Relaxed structures: Zr3Ga5

In Zr3Ga5, one Zr atom in 12 (9-fold site) was replaced by Na or Ti. All runs used one cell of 32 atoms, in which the atoms and the lattice relaxed.

Zr3Ga5 (Cmcm), relaxed in vdW-DF2 (VASP):
{"group": "Cmcm", "cell": {"a": 9.097, "b": 7.346, "c": 9.266}, "sites": [["Ga", "4c", 0, 0.4866, 0.75], ["Ga", "8f", 0, 0.1865, 0.5483], ["Ga", "8g", 0.2104, 0.2137, 0.75], ["Zr", "4c", 0, 0.1341, 0.25], ["Zr", "8e", 0.2061, 0.5, 0]]}

Na substituting for Zr (9-fold site) in Zr3Ga5 (Cmcm), 1 in 12, relaxed in r2SCAN (our DFT code):
{"group": "Imm2", "cell": {"a": 8.924, "b": 17.958, "c": 7.117}, "sites": [["Ga", "2a", 0, 0, 0.4755], ["Ga", "2b", 0, 0.5, 0.4882], ["Ga", "4c", 0.2084, 0, 0.2073], ["Ga", "4c", 0.2123, 0.5, 0.2189], ["Ga", "4d", 0, 0.0999, 0.1766], ["Ga", "4d", 0, 0.1509, 0.8192], ["Ga", "4d", 0, 0.2493, 0.5214], ["Ga", "4d", 0, 0.3507, 0.8128], ["Ga", "4d", 0, 0.4013, 0.1885], ["Ga", "8e", 0.2082, 0.2499, 0.7841], ["Na", "2b", 0, 0.5, 0.8739], ["Zr", "2a", 0, 0, 0.8574], ["Zr", "4d", 0, 0.2521, 0.1406], ["Zr", "8e", 0.2008, 0.1257, 0.4992], ["Zr", "8e", 0.2031, 0.3736, 0.5003]]}

Na substituting for Zr (9-fold site) in Zr3Ga5 (Cmcm), 1 in 12, relaxed in PBEsol (our DFT code):
{"group": "Imm2", "cell": {"a": 8.836, "b": 17.866, "c": 7.062}, "sites": [["Ga", "2a", 0, 0, 0.52], ["Ga", "2b", 0, 0.5, 0.5064], ["Ga", "4c", 0.2107, 0, 0.7913], ["Ga", "4c", 0.2137, 0.5, 0.7799], ["Ga", "4d", 0, 0.1003, 0.8209], ["Ga", "4d", 0, 0.1504, 0.1833], ["Ga", "4d", 0, 0.2495, 0.4837], ["Ga", "4d", 0, 0.3516, 0.1892], ["Ga", "4d", 0, 0.4003, 0.8091], ["Ga", "8e", 0.2096, 0.2501, 0.2168], ["Na", "2b", 0, 0.5, 0.1192], ["Zr", "2a", 0, 0, 0.1378], ["Zr", "4d", 0, 0.252, 0.8648], ["Zr", "8e", 0.2016, 0.1256, 0.5008], ["Zr", "8e", 0.2044, 0.3734, 0.5005]]}

Na substituting for Zr (9-fold site) in Zr3Ga5 (Cmcm), 1 in 12, relaxed in vdW-DF2 (VASP):
{"group": "Imm2", "cell": {"a": 9.163, "b": 18.486, "c": 7.37}, "sites": [["Ga", "2a", 0, 0, 0.5165], ["Ga", "2b", 0, 0.5, 0.504], ["Ga", "4c", 0.2124, 0, 0.7885], ["Ga", "4c", 0.2152, 0.5, 0.7817], ["Ga", "4d", 0, 0.1009, 0.8213], ["Ga", "4d", 0, 0.1494, 0.1848], ["Ga", "4d", 0, 0.2495, 0.4864], ["Ga", "4d", 0, 0.3525, 0.1905], ["Ga", "4d", 0, 0.3991, 0.8073], ["Ga", "8e", 0.211, 0.2495, 0.2179], ["Na", "2b", 0, 0.5, 0.1151], ["Zr", "2a", 0, 0, 0.1363], ["Zr", "4d", 0, 0.2517, 0.8657], ["Zr", "8e", 0.2016, 0.126, 0.5022], ["Zr", "8e", 0.2043, 0.3738, 0.4988]]}

Na substituting for Zr (9-fold site) in Zr3Ga5 (Cmcm), 1 in 12, relaxed in HSE06 (our DFT code):
{"group": "Imm2", "cell": {"a": 8.929, "b": 17.96, "c": 7.122}, "sites": [["Ga", "2a", 0, 0, 0.5216], ["Ga", "2b", 0, 0.5, 0.5081], ["Ga", "4c", 0.2102, 0, 0.7913], ["Ga", "4c", 0.214, 0.5, 0.7809], ["Ga", "4d", 0, 0.1001, 0.8229], ["Ga", "4d", 0, 0.1506, 0.1814], ["Ga", "4d", 0, 0.2495, 0.4815], ["Ga", "4d", 0, 0.3514, 0.1886], ["Ga", "4d", 0, 0.4008, 0.8101], ["Ga", "8e", 0.2092, 0.2499, 0.2169], ["Na", "2b", 0, 0.5, 0.1215], ["Zr", "2a", 0, 0, 0.1403], ["Zr", "4d", 0, 0.2522, 0.8616], ["Zr", "8e", 0.2009, 0.1259, 0.501], ["Zr", "8e", 0.2038, 0.3735, 0.5]]}

Ti substituting for Zr (9-fold site) in Zr3Ga5 (Cmcm), 1 in 12, relaxed in r2SCAN (our DFT code):
{"group": "Imm2", "cell": {"a": 8.838, "b": 17.955, "c": 7.075}, "sites": [["Ga", "2a", 0, 0, 0.4777], ["Ga", "2b", 0, 0.5, 0.4891], ["Ga", "4c", 0.2069, 0.5, 0.2116], ["Ga", "4c", 0.2152, 0, 0.217], ["Ga", "4d", 0, 0.0986, 0.1827], ["Ga", "4d", 0, 0.151, 0.8176], ["Ga", "4d", 0, 0.2508, 0.5206], ["Ga", "4d", 0, 0.3536, 0.8184], ["Ga", "4d", 0, 0.4019, 0.1772], ["Ga", "8e", 0.2066, 0.2511, 0.7878], ["Ti", "2b", 0, 0.5, 0.8603], ["Zr", "2a", 0, 0, 0.8589], ["Zr", "4d", 0, 0.2505, 0.14], ["Zr", "8e", 0.2036, 0.125, 0.5004], ["Zr", "8e", 0.2046, 0.3748, 0.4977]]}

Ti substituting for Zr (9-fold site) in Zr3Ga5 (Cmcm), 1 in 12, relaxed in PBEsol (our DFT code):
{"group": "Imm2", "cell": {"a": 8.755, "b": 17.859, "c": 7.021}, "sites": [["Ga", "2a", 0, 0, 0.5179], ["Ga", "2b", 0, 0.5, 0.5068], ["Ga", "4c", 0.2083, 0.5, 0.7881], ["Ga", "4c", 0.2167, 0, 0.7821], ["Ga", "4d", 0, 0.0992, 0.8151], ["Ga", "4d", 0, 0.1504, 0.1846], ["Ga", "4d", 0, 0.2508, 0.4837], ["Ga", "4d", 0, 0.3541, 0.1838], ["Ga", "4d", 0, 0.4013, 0.8207], ["Ga", "8e", 0.2081, 0.251, 0.2128], ["Ti", "2b", 0, 0.5, 0.1347], ["Zr", "2a", 0, 0, 0.1363], ["Zr", "4d", 0, 0.2504, 0.8646], ["Zr", "8e", 0.2047, 0.125, 0.4996], ["Zr", "8e", 0.2056, 0.3749, 0.5022]]}

Ti substituting for Zr (9-fold site) in Zr3Ga5 (Cmcm), 1 in 12, relaxed in vdW-DF2 (VASP):
{"group": "Imm2", "cell": {"a": 9.077, "b": 18.44, "c": 7.324}, "sites": [["Ga", "2a", 0, 0, 0.5136], ["Ga", "2b", 0, 0.5, 0.5036], ["Ga", "4c", 0.2096, 0.5, 0.7858], ["Ga", "4c", 0.218, 0, 0.7791], ["Ga", "4d", 0, 0.1, 0.8132], ["Ga", "4d", 0, 0.1497, 0.1867], ["Ga", "4d", 0, 0.2511, 0.4876], ["Ga", "4d", 0, 0.3553, 0.1851], ["Ga", "4d", 0, 0.4005, 0.8194], ["Ga", "8e", 0.2092, 0.2511, 0.215], ["Ti", "2b", 0, 0.5, 0.1344], ["Zr", "2a", 0, 0, 0.1338], ["Zr", "4d", 0, 0.2504, 0.8667], ["Zr", "8e", 0.2053, 0.1252, 0.4995], ["Zr", "8e", 0.2067, 0.3749, 0.5024]]}

Ti substituting for Zr (9-fold site) in Zr3Ga5 (Cmcm), 1 in 12, relaxed in HSE06 (our DFT code):
{"group": "Imm2", "cell": {"a": 8.832, "b": 17.968, "c": 7.08}, "sites": [["Ga", "2a", 0, 0, 0.5192], ["Ga", "2b", 0, 0.5, 0.5078], ["Ga", "4c", 0.2078, 0.5, 0.7881], ["Ga", "4c", 0.2161, 0, 0.7823], ["Ga", "4d", 0, 0.099, 0.8161], ["Ga", "4d", 0, 0.1506, 0.1834], ["Ga", "4d", 0, 0.2509, 0.4826], ["Ga", "4d", 0, 0.3542, 0.1826], ["Ga", "4d", 0, 0.4015, 0.8216], ["Ga", "8e", 0.2074, 0.2511, 0.2126], ["Ti", "2b", 0, 0.5, 0.1379], ["Zr", "2a", 0, 0, 0.1386], ["Zr", "4d", 0, 0.2505, 0.8625], ["Zr", "8e", 0.2045, 0.125, 0.4994], ["Zr", "8e", 0.2057, 0.3748, 0.5025]]}
